Relaxed structures: YAg2Al

Films of YAg2Al with (110) faces were cut to different thicknesses. Each has the bulk's composition, and bare surfaces. The in-plane lattice was held at the bulk's, and all atoms relaxed.

The (110) surface of YAg2Al (Fm-3m), 4.8 Å film, relaxed in r2SCAN:
8
Lattice="4.8083 0 0 0 6.8 0 0 0 15.3828" pbc="T T F"
Y 2.404 3.4 6.306
Ag 0 1.45 6.53
Ag 0 5.35 6.53
Al 2.404 0 6.93
Al 0 3.4 8.453
Ag 2.404 1.95 8.853
Ag 2.404 4.85 8.853
Y 0 0 9.077

The (110) surface of YAg2Al (Fm-3m), 4.8 Å film, relaxed in PBEsol:
8
Lattice="4.7657 0 0 0 6.7397 0 0 0 15.3828" pbc="T T F"
Y 2.383 3.37 6.298
Ag 0 1.44 6.554
Ag 0 5.3 6.554
Al 2.383 0 6.927
Al 0 3.37 8.455
Ag 2.383 1.93 8.829
Ag 2.383 4.81 8.829
Y 0 0 9.085

The (110) surface of YAg2Al (Fm-3m), 7.1 Å film, relaxed in r2SCAN:
12
Lattice="4.8083 0 0 0 6.8 0 0 0 17.7656" pbc="T T F"
Ag 0 1.512 6.401
Y 2.404 3.4 6.357
Ag 0 5.288 6.401
Al 2.404 0 6.731
Y 0 0 8.883
Ag 2.404 1.887 8.883
Al 0 3.4 8.883
Ag 2.404 4.913 8.883
Al 2.404 0 11.034
Ag 0 1.512 11.365
Y 2.404 3.4 11.408
Ag 0 5.288 11.365

The (110) surface of YAg2Al (Fm-3m), 7.1 Å film, relaxed in PBEsol:
12
Lattice="4.7657 0 0 0 6.7397 0 0 0 17.7656" pbc="T T F"
Ag 0 1.515 6.448
Y 2.383 3.37 6.365
Ag 0 5.224 6.448
Al 2.383 0 6.758
Y 0 0 8.883
Ag 2.383 1.879 8.883
Al 0 3.37 8.883
Ag 2.383 4.861 8.883
Al 2.383 0 11.008
Ag 0 1.515 11.318
Ag 0 5.224 11.318
Y 2.383 3.37 11.401

The (110) surface of YAg2Al (Fm-3m), 9.5 Å film, relaxed in r2SCAN:
16
Lattice="4.8083 0 0 0 6.8 0 0 0 20.1484" pbc="T T F"
Y 2.404 3.4 6.197
Ag 0 1.519 6.483
Ag 0 5.281 6.483
Al 2.404 0 6.616
Ag 2.404 1.816 8.669
Ag 2.404 4.984 8.669
Al 0 3.4 8.769
Y 0 0 9.012
Y 2.404 3.4 11.136
Al 2.404 0 11.38
Ag 0 1.584 11.479
Ag 0 5.216 11.479
Al 0 3.4 13.533
Ag 2.404 1.881 13.665
Ag 2.404 4.919 13.665
Y 0 0 13.951

The (110) surface of YAg2Al (Fm-3m), 9.5 Å film, relaxed in PBEsol:
16
Lattice="4.7657 0 0 0 6.7397 0 0 0 20.1484" pbc="T T F"
Y 2.383 3.37 6.203
Ag 0 1.518 6.541
Ag 0 5.222 6.541
Al 2.383 0 6.639
Ag 2.383 1.808 8.661
Ag 2.383 4.932 8.661
Al 0 3.37 8.794
Y 0 0 9.036
Y 2.383 3.37 11.113
Al 2.383 0 11.355
Ag 0 1.562 11.487
Ag 0 5.178 11.487
Al 0 3.37 13.51
Ag 2.383 1.852 13.608
Ag 2.383 4.888 13.608
Y 0 0 13.946

The (110) surface of YAg2Al (Fm-3m), 11.9 Å film, relaxed in r2SCAN:
20
Lattice="4.8083 0 0 0 6.8 0 0 0 22.5312" pbc="T T F"
Y 2.404 3.4 6.275
Ag 0 1.532 6.484
Ag 0 5.268 6.484
Al 2.404 0 6.678
Ag 2.404 1.821 8.773
Al 0 3.4 8.78
Ag 2.404 4.979 8.773
Y 0 0 8.961
Al 2.404 0 11.266
Ag 0 1.785 11.266
Y 2.404 3.4 11.266
Ag 0 5.015 11.266
Y 0 0 13.571
Ag 2.404 1.821 13.758
Al 0 3.4 13.751
Ag 2.404 4.979 13.758
Al 2.404 0 15.853
Ag 0 1.532 16.047
Ag 0 5.268 16.047
Y 2.404 3.4 16.256

The (110) surface of YAg2Al (Fm-3m), 11.9 Å film, relaxed in PBEsol:
20
Lattice="4.7657 0 0 0 6.7397 0 0 0 22.5312" pbc="T T F"
Y 2.383 3.37 6.281
Ag 0 1.536 6.558
Ag 0 5.204 6.558
Al 2.383 0 6.727
Ag 2.383 1.82 8.775
Al 0 3.37 8.797
Ag 2.383 4.92 8.775
Y 0 0 8.998
Al 2.383 0 11.266
Ag 0 1.782 11.266
Y 2.383 3.37 11.266
Ag 0 4.957 11.266
Y 0 0 13.533
Al 0 3.37 13.734
Ag 2.383 1.82 13.757
Ag 2.383 4.92 13.757
Al 2.383 0 15.804
Ag 0 1.536 15.973
Ag 0 5.204 15.973
Y 2.383 3.37 16.25
